Relaxed structures: Fe12Ga2SiGe

In Fe12Ga2SiGe, the spins of the Fe atoms were started parallel, alternating in sign from one plane of Fe to the next, or absent. Indices refer to the conventional cell of the ordered crystal (I4/mmm). On the tetragonal axes of the simpler crystal in which Ge and Si aren't told apart, (110) is of the type {100}. The atoms, the lattice and the sizes of the moments relaxed in each state.

Fe12Ga2SiGe (I4/mmm), spins ferromagnetic, relaxed in PBEsol (GPAW):
{"group": "I4/mmm", "cell": {"a": 5.653, "c": 11.307}, "sites": [["Fe", "4c", 0, 0.5, 0], ["Fe", "4e", 0, 0, 0.2485], ["Fe", "16m", 0.2461, 0.2461, 0.3785], ["Ga", "4d", 0, 0.5, 0.25], ["Ge", "2a", 0, 0, 0], ["Si", "2b", 0, 0, 0.5]]}

Fe12Ga2SiGe (I4/mmm), no spin, relaxed in PBEsol (GPAW):
{"group": "I4/mmm", "cell": {"a": 4.954, "c": 14.036}, "sites": [["Fe", "4c", 0, 0.5, 0], ["Fe", "4e", 0, 0, 0.2486], ["Fe", "16m", 0.2458, 0.2458, 0.3768], ["Ga", "4d", 0, 0.5, 0.25], ["Ge", "2a", 0, 0, 0], ["Si", "2b", 0, 0, 0.5]]}
